Relaxed structures: InTaO4

In InTaO4, every Ta atom was replaced by P, V or Sb. Each began in the structure of InTaO4, and the atoms and the lattice relaxed within its symmetry.

InTaO4 (F-43m), relaxed in HSE06 (our DFT code):
{"group": "F-43m", "cell": {"a": 8.887}, "sites": [["In", "4a", 0, 0, 0], ["O", "16e", 0.1309, 0.1309, 0.8691], ["Ta", "4d", 0.25, 0.25, 0.75]]}

InTaO4 (F-43m), relaxed in LDA (VASP):
{"group": "F-43m", "cell": {"a": 8.853}, "sites": [["In", "4a", 0, 0, 0], ["O", "16e", 0.1304, 0.1304, 0.1304], ["Ta", "4c", 0.25, 0.25, 0.25]]}

InTaO4 (F-43m), relaxed in MS-PBEl (VASP):
{"group": "F-43m", "cell": {"a": 8.96}, "sites": [["In", "4a", 0, 0, 0], ["O", "16e", 0.1312, 0.1312, 0.1312], ["Ta", "4c", 0.25, 0.25, 0.25]]}

InTaO4 (F-43m), relaxed in rSCAN (VASP):
{"group": "F-43m", "cell": {"a": 8.912}, "sites": [["In", "4a", 0, 0, 0], ["O", "16e", 0.1307, 0.1307, 0.1307], ["Ta", "4c", 0.25, 0.25, 0.25]]}

InTaO4 (F-43m), relaxed in B3LYP (VASP):
{"group": "F-43m", "cell": {"a": 8.96}, "sites": [["In", "4a", 0, 0, 0], ["O", "16e", 0.1309, 0.1309, 0.8691], ["Ta", "4d", 0.25, 0.25, 0.75]]}

InTaO4 (F-43m), relaxed in vdW-DF2 (SIESTA):
{"group": "F-43m", "cell": {"a": 9.111}, "sites": [["In", "4a", 0, 0, 0], ["O", "16e", 0.1315, 0.1315, 0.8685], ["Ta", "4d", 0.25, 0.25, 0.75]]}

InPO4 (F-43m), unstable to distortion according to a learned potential, relaxed in PBEsol (our DFT code):
{"group": "F-43m", "cell": {"a": 8.132}, "sites": [["In", "4a", 0, 0, 0], ["O", "16e", 0.1414, 0.1414, 0.8586], ["P", "4d", 0.25, 0.25, 0.75]]}

InPO4 (F-43m), unstable to distortion according to a learned potential, relaxed in r2SCAN (our DFT code):
{"group": "F-43m", "cell": {"a": 8.124}, "sites": [["In", "4a", 0, 0, 0], ["O", "16e", 0.1417, 0.1417, 0.1417], ["P", "4c", 0.25, 0.25, 0.25]]}

InPO4 (F-43m), unstable to distortion according to a learned potential, relaxed in LDA (VASP):
{"group": "F-43m", "cell": {"a": 8.075}, "sites": [["In", "4a", 0, 0, 0], ["O", "16e", 0.1412, 0.1412, 0.8588], ["P", "4d", 0.25, 0.25, 0.75]]}

InPO4 (F-43m), unstable to distortion according to a learned potential, relaxed in MS-PBEl (VASP):
{"group": "F-43m", "cell": {"a": 8.175}, "sites": [["In", "4a", 0, 0, 0], ["O", "16e", 0.142, 0.142, 0.142], ["P", "4c", 0.25, 0.25, 0.25]]}

InPO4 (F-43m), unstable to distortion according to a learned potential, relaxed in rSCAN (VASP):
{"group": "F-43m", "cell": {"a": 8.107}, "sites": [["In", "4a", 0, 0, 0], ["O", "16e", 0.1419, 0.1419, 0.1419], ["P", "4c", 0.25, 0.25, 0.25]]}

InPO4 (F-43m), unstable to distortion according to a learned potential, relaxed in B3LYP (VASP):
{"group": "F-43m", "cell": {"a": 8.149}, "sites": [["In", "4a", 0, 0, 0], ["O", "16e", 0.1422, 0.1422, 0.1422], ["P", "4c", 0.25, 0.25, 0.25]]}

InPO4 (F-43m), unstable to distortion according to a learned potential, relaxed in vdW-DF2 (SIESTA):
{"group": "F-43m", "cell": {"a": 8.336}, "sites": [["In", "4a", 0, 0, 0], ["O", "16e", 0.1418, 0.1418, 0.1418], ["P", "4c", 0.25, 0.25, 0.25]]}

InVO4 (F-43m), unstable to distortion according to a learned potential, relaxed in HSE06 (our DFT code):
{"group": "F-43m", "cell": {"a": 8.545}, "sites": [["In", "4a", 0, 0, 0], ["O", "16e", 0.136, 0.136, 0.864], ["V", "4d", 0.25, 0.25, 0.75]]}

InVO4 (F-43m), unstable to distortion according to a learned potential, relaxed in PBEsol (our DFT code):
{"group": "F-43m", "cell": {"a": 8.575}, "sites": [["In", "4a", 0, 0, 0], ["O", "16e", 0.1357, 0.1357, 0.8643], ["V", "4d", 0.25, 0.25, 0.75]]}

InVO4 (F-43m), unstable to distortion according to a learned potential, relaxed in r2SCAN (our DFT code):
{"group": "F-43m", "cell": {"a": 8.579}, "sites": [["In", "4a", 0, 0, 0], ["O", "16e", 0.1357, 0.1357, 0.1357], ["V", "4c", 0.25, 0.25, 0.25]]}

InVO4 (F-43m), unstable to distortion according to a learned potential, relaxed in MS-PBEl (VASP):
{"group": "F-43m", "cell": {"a": 8.657}, "sites": [["In", "4a", 0, 0, 0], ["O", "16e", 0.1357, 0.1357, 0.8643], ["V", "4d", 0.25, 0.25, 0.75]]}

InVO4 (F-43m), unstable to distortion according to a learned potential, relaxed in rSCAN (VASP):
{"group": "F-43m", "cell": {"a": 8.584}, "sites": [["In", "4a", 0, 0, 0], ["O", "16e", 0.1356, 0.1356, 0.8644], ["V", "4d", 0.25, 0.25, 0.75]]}

InVO4 (F-43m), unstable to distortion according to a learned potential, relaxed in vdW-DF2 (SIESTA):
{"group": "F-43m", "cell": {"a": 8.807}, "sites": [["In", "4a", 0, 0, 0], ["O", "16e", 0.1362, 0.1362, 0.8638], ["V", "4d", 0.25, 0.25, 0.75]]}

InSbO4 (F-43m), unstable to distortion according to a learned potential, relaxed in HSE06 (our DFT code):
{"group": "F-43m", "cell": {"a": 8.865}, "sites": [["In", "4a", 0, 0, 0], ["O", "16e", 0.1302, 0.1302, 0.8698], ["Sb", "4d", 0.25, 0.25, 0.75]]}

InSbO4 (F-43m), unstable to distortion according to a learned potential, relaxed in PBEsol (our DFT code):
{"group": "F-43m", "cell": {"a": 8.894}, "sites": [["In", "4a", 0, 0, 0], ["O", "16e", 0.1297, 0.1297, 0.8703], ["Sb", "4d", 0.25, 0.25, 0.75]]}

InSbO4 (F-43m), unstable to distortion according to a learned potential, relaxed in r2SCAN (our DFT code):
{"group": "F-43m", "cell": {"a": 8.886}, "sites": [["In", "4a", 0, 0, 0], ["O", "16e", 0.1301, 0.1301, 0.1301], ["Sb", "4c", 0.25, 0.25, 0.25]]}

InSbO4 (F-43m), unstable to distortion according to a learned potential, relaxed in MS-PBEl (VASP):
{"group": "F-43m", "cell": {"a": 8.977}, "sites": [["In", "4a", 0, 0, 0], ["O", "16e", 0.1299, 0.1299, 0.8701], ["Sb", "4d", 0.25, 0.25, 0.75]]}

InSbO4 (F-43m), unstable to distortion according to a learned potential, relaxed in rSCAN (VASP):
{"group": "F-43m", "cell": {"a": 8.892}, "sites": [["In", "4a", 0, 0, 0], ["O", "16e", 0.1299, 0.1299, 0.8701], ["Sb", "4d", 0.25, 0.25, 0.75]]}

InSbO4 (F-43m), unstable to distortion according to a learned potential, relaxed in vdW-DF2 (SIESTA):
{"group": "F-43m", "cell": {"a": 9.197}, "sites": [["In", "4a", 0, 0, 0], ["O", "16e", 0.1294, 0.1294, 0.8706], ["Sb", "4d", 0.25, 0.25, 0.75]]}

InVO4 (F-43m), held on the lattice of InTaO4, relaxed in HSE06 (our DFT code):
{"group": "F-43m", "cell": {"a": 8.887}, "sites": [["In", "4a", 0, 0, 0], ["O", "16e", 0.1378, 0.1378, 0.1378], ["V", "4c", 0.25, 0.25, 0.25]]}

InVO4 (F-43m), held on the lattice of InTaO4, relaxed in PBEsol (our DFT code):
{"group": "F-43m", "cell": {"a": 8.898}, "sites": [["In", "4a", 0, 0, 0], ["O", "16e", 0.1373, 0.1373, 0.8627], ["V", "4d", 0.25, 0.25, 0.75]]}

InVO4 (F-43m), held on the lattice of InTaO4, relaxed in r2SCAN (our DFT code):
{"group": "F-43m", "cell": {"a": 8.902}, "sites": [["In", "4a", 0, 0, 0], ["O", "16e", 0.1373, 0.1373, 0.8627], ["V", "4d", 0.25, 0.25, 0.75]]}

InVO4 (F-43m), held on the lattice of InTaO4, relaxed in MS-PBEl (VASP):
{"group": "F-43m", "cell": {"a": 8.96}, "sites": [["In", "4a", 0, 0, 0], ["O", "16e", 0.1372, 0.1372, 0.1372], ["V", "4c", 0.25, 0.25, 0.25]]}

InVO4 (F-43m), held on the lattice of InTaO4, relaxed in rSCAN (VASP):
{"group": "F-43m", "cell": {"a": 8.909}, "sites": [["In", "4a", 0, 0, 0], ["O", "16e", 0.1373, 0.1373, 0.1373], ["V", "4c", 0.25, 0.25, 0.25]]}

InVO4 (F-43m), held on the lattice of InTaO4, relaxed in vdW-DF2 (SIESTA):
{"group": "F-43m", "cell": {"a": 9.111}, "sites": [["In", "4a", 0, 0, 0], ["O", "16e", 0.1377, 0.1377, 0.1377], ["V", "4c", 0.25, 0.25, 0.25]]}
